Crystal record: KRbInCuCl6 (F-43m)

This crystal was derived from Cs2DyCuCl6 (Fm-3m) by replacing Cs by Rb, then replacing Dy by In, then making a 1 + 1 superlattice of Rb and K (111) planes.

Method
Structure relaxed by r2SCAN in the program VASP. Also run on that structure: the hybrid HSE06 (VASP). Relaxed separately: PBEsol (Quantum ESPRESSO).

Computing times, on virtual CPUs of a shared Intel Xeon server
Method | k-points | One run
r2SCAN (VASP) | 5×5×5 | not given
r2SCAN (GPAW) | 5×5×5 | 4.2 min on 6 CPUs
PBEsol (Quantum ESPRESSO) | 5×5×5 | not given
r2SCAN+D3(BJ) (GPAW) | 5×5×5 | 17 min on 8 CPUs
HSE06 (VASP) | 3×3×3 | not given
One run is the wall time to compute the 10-atom cell from scratch, at fixed geometry with those k-points, plus any analysis of its bands, orbitals and charges, which differs between methods.

A machine-learned potential finds that this structure, once disturbed, distorts and gains at least 19 meV per atom.

Structure
The crystal is cubic (F-43m). Its primitive cell in JSON:
{"lattice_angstrom": [[7.1158, 0.0, 0.0], [-3.5579, 6.1624, 0.0], [3.5579, -2.0541, 5.81]], "species": ["Cl", "Cl", "Cl", "Cl", "Cl", "Cl", "Cu", "K", "Rb", "In"], "fractional": [[0.7473, 0.7473, 0.7473], [0.7473, 0.7473, 0.2527], [0.2527, 0.2527, 0.2527], [0.2527, 0.7473, 0.7473], [0.7473, 0.2527, 0.2527], [0.2527, 0.2527, 0.7473], [0.5, 0.5, 0.5], [0.25, 0.75, 0.25], [0.75, 0.25, 0.75], [0.0, 0.0, 0.0]]}

In has 6 Cl at 2.54 Å; Cu has 6 Cl at 2.49 Å.

Properties
Property | r2SCAN | HSE06 | PBEsol
Band gap (eV) | 0.11 | 1.21 | 0.00
Formation energy (eV/atom) | −1.576 | n/a | −1.377
Volume per atom (Å³) | 25.48 | n/a | 24.79

The r2SCAN gap is so narrow that the bands may be crossed or inverted.

Stability
At 0 K, the machine-learned potential MACE-MPA-0 finds it unstable against strain.